Relaxed structures: Cs2AuInBr6

In Cs2AuInBr6, every Au atom was replaced by Cu, Ag or Hg. Each began in the structure of Cs2AuInBr6, and the atoms and the lattice relaxed within its symmetry.

Cs2AgInBr6 (P4/mmm), unstable to distortion according to a learned potential, relaxed in PBEsol (VASP):
{"group": "P4/mmm", "cell": {"a": 5.458, "c": 11.051}, "sites": [["Ag", "1b", 0, 0, 0.5], ["Br", "2e", 0, 0.5, 0.5], ["Br", "2f", 0, 0.5, 0], ["Br", "2g", 0, 0, 0.2393], ["Cs", "2h", 0.5, 0.5, 0.2731], ["In", "1a", 0, 0, 0]]}

Cs2HgInBr6 (P4/mmm), held on the lattice of Cs2AuInBr6, relaxed in PBEsol (VASP):
{"group": "P4/mmm", "cell": {"a": 5.424, "c": 11.122}, "sites": [["Br", "2e", 0, 0.5, 0.5], ["Br", "2f", 0, 0.5, 0], ["Br", "2g", 0, 0, 0.241], ["Cs", "2h", 0.5, 0.5, 0.2624], ["Hg", "1b", 0, 0, 0.5], ["In", "1a", 0, 0, 0]]}
